Relaxed structures: VWGeSi3

In VWGeSi3, one Ge atom in 4 was replaced by Ga, As or Sb. All runs used one cell of 24 atoms, in which the atoms and the lattice relaxed.

VWGeSi3 (P4mm), relaxed in SOGGA (VASP):
{"group": "P4mm", "cell": {"a": 3.176, "c": 7.869}, "sites": [["Ge", "1b", 0.5, 0.5, 0.1716], ["Si", "1a", 0, 0, 0.3475], ["Si", "1a", 0, 0, 0.6609], ["Si", "1b", 0.5, 0.5, 0.8248], ["V", "1b", 0.5, 0.5, 0.5019], ["W", "1a", 0, 0, 0.9933]]}

VWGeSi3 (P4mm), relaxed in r2SCAN+rVV10 (our DFT code):
{"group": "P4mm", "cell": {"a": 3.191, "c": 7.863}, "sites": [["Ge", "1a", 0, 0, 0.1709], ["Si", "1a", 0, 0, 0.8252], ["Si", "1b", 0.5, 0.5, 0.348], ["Si", "1b", 0.5, 0.5, 0.6609], ["V", "1a", 0, 0, 0.5019], ["W", "1b", 0.5, 0.5, 0.9931]]}

VWGeSi3 (P4mm), relaxed in HSE06 (our DFT code):
{"group": "P4mm", "cell": {"a": 3.188, "c": 7.866}, "sites": [["Ge", "1a", 0, 0, 0.1708], ["Si", "1a", 0, 0, 0.8254], ["Si", "1b", 0.5, 0.5, 0.3488], ["Si", "1b", 0.5, 0.5, 0.6603], ["V", "1a", 0, 0, 0.5019], ["W", "1b", 0.5, 0.5, 0.9929]]}

Ga substituting for Ge in VWGeSi3 (P4mm), 1 in 4, relaxed in r2SCAN (our DFT code):
{"group": "I4mm", "cell": {"a": 6.389, "c": 15.805}, "sites": [["Ga", "2a", 0, 0, 0.6637], ["Ge", "2a", 0, 0, 0.1639], ["Ge", "4b", 0, 0.5, 0.1649], ["Si", "2a", 0, 0, 0.3375], ["Si", "2a", 0, 0, 0.8349], ["Si", "4b", 0, 0.5, 0.3375], ["Si", "8c", 0.2476, 0.2476, 0.5765], ["Si", "8c", 0.2493, 0.2493, 0.9195], ["V", "2a", 0, 0, 0.4978], ["V", "2a", 0, 0, 0.9989], ["V", "4b", 0, 0.5, 0.4989], ["W", "8c", 0.2481, 0.2481, 0.2542]]}

Ga substituting for Ge in VWGeSi3 (P4mm), 1 in 4, relaxed in PBEsol (our DFT code):
{"group": "I4mm", "cell": {"a": 6.367, "c": 15.816}, "sites": [["Ga", "2a", 0, 0, 0.6636], ["Ge", "2a", 0, 0, 0.1637], ["Ge", "4b", 0, 0.5, 0.1647], ["Si", "2a", 0, 0, 0.3376], ["Si", "2a", 0, 0, 0.835], ["Si", "4b", 0, 0.5, 0.3375], ["Si", "8c", 0.2476, 0.2476, 0.5766], ["Si", "8c", 0.2493, 0.2493, 0.9195], ["V", "2a", 0, 0, 0.4978], ["V", "2a", 0, 0, 0.9989], ["V", "4b", 0, 0.5, 0.4989], ["W", "8c", 0.2481, 0.2481, 0.2541]]}

Ga substituting for Ge in VWGeSi3 (P4mm), 1 in 4, relaxed in SOGGA (VASP):
{"group": "I4mm", "cell": {"a": 6.345, "c": 15.792}, "sites": [["Ga", "2a", 0, 0, 0.6635], ["Ge", "2a", 0, 0, 0.1635], ["Ge", "4b", 0, 0.5, 0.1645], ["Si", "2a", 0, 0, 0.3377], ["Si", "2a", 0, 0, 0.8352], ["Si", "4b", 0, 0.5, 0.3376], ["Si", "8c", 0.2477, 0.2477, 0.5768], ["Si", "8c", 0.2493, 0.2493, 0.9195], ["V", "2a", 0, 0, 0.4978], ["V", "2a", 0, 0, 0.999], ["V", "4b", 0, 0.5, 0.4989], ["W", "8c", 0.2482, 0.2482, 0.254]]}

Ga substituting for Ge in VWGeSi3 (P4mm), 1 in 4, relaxed in r2SCAN+rVV10 (our DFT code):
{"group": "I4mm", "cell": {"a": 6.375, "c": 15.778}, "sites": [["Ga", "2a", 0, 0, 0.6636], ["Ge", "2a", 0, 0, 0.1638], ["Ge", "4b", 0, 0.5, 0.1648], ["Si", "2a", 0, 0, 0.3375], ["Si", "2a", 0, 0, 0.8349], ["Si", "4b", 0, 0.5, 0.3375], ["Si", "8c", 0.2476, 0.2476, 0.5766], ["Si", "8c", 0.2493, 0.2493, 0.9195], ["V", "2a", 0, 0, 0.4978], ["V", "2a", 0, 0, 0.999], ["V", "4b", 0, 0.5, 0.4989], ["W", "8c", 0.2481, 0.2481, 0.2541]]}

Ga substituting for Ge in VWGeSi3 (P4mm), 1 in 4, relaxed in HSE06 (our DFT code):
{"group": "I4mm", "cell": {"a": 6.37, "c": 15.79}, "sites": [["Ga", "2a", 0, 0, 0.6636], ["Ge", "2a", 0, 0, 0.164], ["Ge", "4b", 0, 0.5, 0.1649], ["Si", "2a", 0, 0, 0.3374], ["Si", "2a", 0, 0, 0.8347], ["Si", "4b", 0, 0.5, 0.3373], ["Si", "8c", 0.2479, 0.2479, 0.5761], ["Si", "8c", 0.2492, 0.2492, 0.9198], ["V", "2a", 0, 0, 0.4977], ["V", "2a", 0, 0, 0.9989], ["V", "4b", 0, 0.5, 0.4989], ["W", "8c", 0.248, 0.248, 0.2543]]}

As substituting for Ge in VWGeSi3 (P4mm), 1 in 4, relaxed in r2SCAN (our DFT code):
{"group": "I4mm", "cell": {"a": 6.403, "c": 15.722}, "sites": [["As", "2a", 0, 0, 0.666], ["Ge", "2a", 0, 0, 0.1654], ["Ge", "4b", 0, 0.5, 0.1646], ["Si", "2a", 0, 0, 0.3375], ["Si", "2a", 0, 0, 0.8398], ["Si", "4b", 0, 0.5, 0.3372], ["Si", "8c", 0.2471, 0.2471, 0.0751], ["Si", "8c", 0.2493, 0.2493, 0.4194], ["V", "2a", 0, 0, 0.5], ["V", "2a", 0, 0, 0.9991], ["V", "4b", 0, 0.5, 0.4991], ["W", "8c", 0.2484, 0.2484, 0.753]]}

As substituting for Ge in VWGeSi3 (P4mm), 1 in 4, relaxed in PBEsol (our DFT code):
{"group": "I4mm", "cell": {"a": 6.38, "c": 15.731}, "sites": [["As", "2a", 0, 0, 0.6656], ["Ge", "2a", 0, 0, 0.1652], ["Ge", "4b", 0, 0.5, 0.1643], ["Si", "2a", 0, 0, 0.3375], ["Si", "2a", 0, 0, 0.8398], ["Si", "4b", 0, 0.5, 0.3373], ["Si", "8c", 0.2473, 0.2473, 0.0753], ["Si", "8c", 0.2493, 0.2493, 0.4195], ["V", "2a", 0, 0, 0.5001], ["V", "2a", 0, 0, 0.9991], ["V", "4b", 0, 0.5, 0.4991], ["W", "8c", 0.2484, 0.2484, 0.753]]}

As substituting for Ge in VWGeSi3 (P4mm), 1 in 4, relaxed in SOGGA (VASP):
{"group": "I4mm", "cell": {"a": 6.359, "c": 15.703}, "sites": [["As", "2a", 0, 0, 0.6653], ["Ge", "2a", 0, 0, 0.165], ["Ge", "4b", 0, 0.5, 0.1641], ["Si", "2a", 0, 0, 0.3377], ["Si", "2a", 0, 0, 0.8398], ["Si", "4b", 0, 0.5, 0.3375], ["Si", "8c", 0.2474, 0.2474, 0.0756], ["Si", "8c", 0.2493, 0.2493, 0.4195], ["V", "2a", 0, 0, 0.5001], ["V", "2a", 0, 0, 0.9991], ["V", "4b", 0, 0.5, 0.4991], ["W", "8c", 0.2485, 0.2485, 0.7528]]}

As substituting for Ge in VWGeSi3 (P4mm), 1 in 4, relaxed in r2SCAN+rVV10 (our DFT code):
{"group": "I4mm", "cell": {"a": 6.389, "c": 15.696}, "sites": [["As", "2a", 0, 0, 0.6659], ["Ge", "2a", 0, 0, 0.1654], ["Ge", "4b", 0, 0.5, 0.1645], ["Si", "2a", 0, 0, 0.3375], ["Si", "2a", 0, 0, 0.8398], ["Si", "4b", 0, 0.5, 0.3373], ["Si", "8c", 0.2471, 0.2471, 0.0752], ["Si", "8c", 0.2493, 0.2493, 0.4195], ["V", "2a", 0, 0, 0.5001], ["V", "2a", 0, 0, 0.9991], ["V", "4b", 0, 0.5, 0.4991], ["W", "8c", 0.2485, 0.2485, 0.7529]]}

As substituting for Ge in VWGeSi3 (P4mm), 1 in 4, relaxed in HSE06 (our DFT code):
{"group": "I4mm", "cell": {"a": 6.381, "c": 15.696}, "sites": [["As", "2a", 0, 0, 0.6661], ["Ge", "2a", 0, 0, 0.1653], ["Ge", "4b", 0, 0.5, 0.1644], ["Si", "2a", 0, 0, 0.3375], ["Si", "2a", 0, 0, 0.8398], ["Si", "4b", 0, 0.5, 0.3372], ["Si", "8c", 0.2473, 0.2473, 0.0748], ["Si", "8c", 0.2493, 0.2493, 0.4199], ["V", "2a", 0, 0, 0.5001], ["V", "2a", 0, 0, 0.9991], ["V", "4b", 0, 0.5, 0.4991], ["W", "8c", 0.2483, 0.2483, 0.7529]]}

Sb substituting for Ge in VWGeSi3 (P4mm), 1 in 4, relaxed in r2SCAN (our DFT code):
{"group": "I4mm", "cell": {"a": 6.441, "c": 15.883}, "sites": [["Ge", "2a", 0, 0, 0.1661], ["Ge", "4b", 0, 0.5, 0.1656], ["Sb", "2a", 0, 0, 0.6635], ["Si", "2a", 0, 0, 0.3385], ["Si", "2a", 0, 0, 0.8401], ["Si", "4b", 0, 0.5, 0.3381], ["Si", "8c", 0.2429, 0.2429, 0.0727], ["Si", "8c", 0.2491, 0.2491, 0.4191], ["V", "2a", 0, 0, 0.4979], ["V", "2a", 0, 0, 0.9982], ["V", "4b", 0, 0.5, 0.4993], ["W", "8c", 0.2473, 0.2473, 0.2557]]}

Sb substituting for Ge in VWGeSi3 (P4mm), 1 in 4, relaxed in PBEsol (our DFT code):
{"group": "I4mm", "cell": {"a": 6.418, "c": 15.891}, "sites": [["Ge", "2a", 0, 0, 0.166], ["Ge", "4b", 0, 0.5, 0.1653], ["Sb", "2a", 0, 0, 0.6633], ["Si", "2a", 0, 0, 0.3386], ["Si", "2a", 0, 0, 0.8401], ["Si", "4b", 0, 0.5, 0.3381], ["Si", "8c", 0.2428, 0.2428, 0.0729], ["Si", "8c", 0.2491, 0.2491, 0.4192], ["V", "2a", 0, 0, 0.498], ["V", "2a", 0, 0, 0.9981], ["V", "4b", 0, 0.5, 0.4993], ["W", "8c", 0.2472, 0.2472, 0.2556]]}

Sb substituting for Ge in VWGeSi3 (P4mm), 1 in 4, relaxed in SOGGA (VASP):
{"group": "I4mm", "cell": {"a": 6.396, "c": 15.86}, "sites": [["Ge", "2a", 0, 0, 0.1657], ["Ge", "4b", 0, 0.5, 0.165], ["Sb", "2a", 0, 0, 0.6631], ["Si", "2a", 0, 0, 0.3388], ["Si", "2a", 0, 0, 0.8401], ["Si", "4b", 0, 0.5, 0.3383], ["Si", "8c", 0.2426, 0.2426, 0.0732], ["Si", "8c", 0.2491, 0.2491, 0.4191], ["V", "2a", 0, 0, 0.4981], ["V", "2a", 0, 0, 0.998], ["V", "4b", 0, 0.5, 0.4993], ["W", "8c", 0.2472, 0.2472, 0.2554]]}

Sb substituting for Ge in VWGeSi3 (P4mm), 1 in 4, relaxed in r2SCAN+rVV10 (our DFT code):
{"group": "I4mm", "cell": {"a": 6.427, "c": 15.854}, "sites": [["Ge", "2a", 0, 0, 0.1661], ["Ge", "4b", 0, 0.5, 0.1655], ["Sb", "2a", 0, 0, 0.6634], ["Si", "2a", 0, 0, 0.3385], ["Si", "2a", 0, 0, 0.8401], ["Si", "4b", 0, 0.5, 0.3381], ["Si", "8c", 0.2428, 0.2428, 0.0729], ["Si", "8c", 0.2491, 0.2491, 0.4191], ["V", "2a", 0, 0, 0.498], ["V", "2a", 0, 0, 0.9982], ["V", "4b", 0, 0.5, 0.4993], ["W", "8c", 0.2473, 0.2473, 0.2555]]}

Sb substituting for Ge in VWGeSi3 (P4mm), 1 in 4, relaxed in HSE06 (our DFT code):
{"group": "I4mm", "cell": {"a": 6.419, "c": 15.856}, "sites": [["Ge", "2a", 0, 0, 0.1661], ["Ge", "4b", 0, 0.5, 0.1654], ["Sb", "2a", 0, 0, 0.6635], ["Si", "2a", 0, 0, 0.3384], ["Si", "2a", 0, 0, 0.8401], ["Si", "4b", 0, 0.5, 0.338], ["Si", "8c", 0.2429, 0.2429, 0.0724], ["Si", "8c", 0.249, 0.249, 0.4195], ["V", "2a", 0, 0, 0.498], ["V", "2a", 0, 0, 0.9983], ["V", "4b", 0, 0.5, 0.4993], ["W", "8c", 0.2475, 0.2475, 0.2556]]}
